Computed properties of NiMoO3 (R-3)

NiMoO3 was derived from NiTiO3 (R-3) by replacing Ti by Mo.

Structure relaxed by r2SCAN in our DFT code. Also run on that structure: the hybrid HSE06 (our DFT code) and PBEsol+SOC (VASP). Relaxed separately: PBEsol (our DFT code).

Computing times, on virtual CPUs of a shared AMD EPYC server
Method | k-points | One run
r2SCAN (our DFT code) | 7×7×7 | 80 s on 1 CPU
r2SCAN (VASP) | 7×7×7 | not given
PBEsol (our DFT code) | 7×7×7 | 50 s on 1 CPU
PBEsol+SOC (VASP) | 7×7×7 | not given
r2SCAN (our DFT code, second run) | 7×7×7 | 53 s on 1 CPU
HSE06 (our DFT code) | 7×7×7 | 96 s on 8 CPUs
PBEsol+DMFT (w2dynamics) | 8×8×8 | not given
One run is the wall time to compute the 10-atom cell from scratch, at fixed geometry with those k-points, plus any analysis of its bands, orbitals and charges, which differs between methods. DMFT's k-points and times are for primitive cells, which can have fewer atoms, and one run covers its bands and all the iterations of its loop.

r2SCAN tends to overstate a metal's moments. HSE06 tends to make a metal's bands too wide and its moments too large, so a GGA is often nearer to measurement. The density of states is a broadened average over interpolated bands, and can be 20% or more from the value at the Fermi level itself. Bulk NiMoO3 was computed with parallel spins. At its relaxed geometry under PBEsol, the lower of two antiparallel starts ends about 65 meV per magnetic atom higher, and no other order was tried. That test may not hold for r2SCAN, which finds much larger moments.

The crystal is trigonal, R-3 (No. 148, hexagonal axes), with a = 4.865 Å, c = 14.880 Å. Its sites are O 18f (0.3451, 0.0147, 0.0831); Mo 6c (0, 0, 0.3425); Ni 6c (0, 0, 0.1541).

Method | Formation energy (eV/atom) | Spin moment per atom (μB) | Volume per atom (Å³) | Density of states at E_F (states/eV per atom)
r2SCAN | −1.634 | 0.20 | 10.17 | 0.30
HSE06 | n/a | 0.20 | n/a | 0.22
PBEsol | −1.425 | 0.21 | 9.89 | 0.37
PBEsol+SOC | n/a | 0.21 | n/a | 0.39

It has no band gap in r2SCAN, and the states at the Fermi level are mainly Mo d and O p. It has none in HSE06 either. The hybrid HSE06 in the program VASP has no result, as it failed a test of convergence. The machine-learned potential MACE-MPA-0 has no result, as it relaxes the crystal to another structure. Dynamical mean-field theory (PBEsol+DMFT in w2dynamics; U = 3.7 eV and J = 0.53 eV on Mo d; U = 8.9 eV and J = 0.93 eV on Ni d; a static U of 8 eV on O p) describes the paramagnet at 600 K. Such results depend on U and J, and some true Mott insulators stay metals. The paramagnet is a metal whose carriers scatter off the localised d electrons of Ni, so no mass enhancement is given. It has unscreened d moments of up to 1.7 μB.

At 0 K, PBEsol finds it unstable, with imaginary vibration at the zone centre (down to 38i cm⁻¹).